Relaxed structures: Na2CuP

In Na2CuP, one P atom in 8 was replaced by C or Se. All runs used one cell of 32 atoms, in which the atoms and the lattice relaxed.

Na2CuP (Cmcm), relaxed in PBEsol (VASP):
{"group": "Cmcm", "cell": {"a": 8.634, "b": 6.885, "c": 5.18}, "sites": [["Cu", "4b", 0, 0.5, 0], ["Na", "8g", 0.1737, 0.1432, 0.75], ["P", "4c", 0, 0.2386, 0.25]]}

C substituting for P in Na2CuP (Cmcm), 1 in 8, spin-polarized, relaxed in PBEsol (VASP):
{"group": "Amm2", "cell": {"a": 8.555, "b": 10.331, "c": 13.66}, "sites": [["C", "2b", 0.5, 0, 0.7348], ["Cu", "4d", 0, 0.1242, 0.875], ["Cu", "4d", 0, 0.1255, 0.3748], ["Cu", "4e", 0.5, 0.1213, 0.6318], ["Cu", "4e", 0.5, 0.1257, 0.1275], ["Na", "4c", 0.175, 0, 0.1978], ["Na", "4c", 0.1823, 0, 0.6954], ["Na", "4c", 0.3279, 0, 0.4487], ["Na", "4c", 0.331, 0, 0.9429], ["Na", "8f", 0.1742, 0.2496, 0.0538], ["Na", "8f", 0.3307, 0.2454, 0.8025], ["P", "2a", 0, 0, 0.007], ["P", "2a", 0, 0, 0.5059], ["P", "2b", 0.5, 0, 0.2588], ["P", "4d", 0, 0.2483, 0.7437], ["P", "4e", 0.5, 0.2498, 0.4965]]}

Se substituting for P in Na2CuP (Cmcm), 1 in 8, relaxed in PBEsol (VASP):
{"group": "Amm2", "cell": {"a": 8.642, "b": 10.405, "c": 13.753}, "sites": [["Cu", "4d", 0, 0.1245, 0.875], ["Cu", "4d", 0, 0.1252, 0.3738], ["Cu", "4e", 0.5, 0.1248, 0.6196], ["Cu", "4e", 0.5, 0.1256, 0.1259], ["Na", "4c", 0.1687, 0, 0.6958], ["Na", "4c", 0.1725, 0, 0.1961], ["Na", "4c", 0.3228, 0, 0.9549], ["Na", "4c", 0.3264, 0, 0.4464], ["Na", "8f", 0.1717, 0.2494, 0.5522], ["Na", "8f", 0.3235, 0.2429, 0.3036], ["P", "2a", 0, 0, 0.0063], ["P", "2a", 0, 0, 0.5045], ["P", "2b", 0.5, 0, 0.2564], ["P", "4d", 0, 0.2481, 0.7435], ["P", "4e", 0.5, 0.2478, 0.9933], ["Se", "2b", 0.5, 0, 0.7613]]}
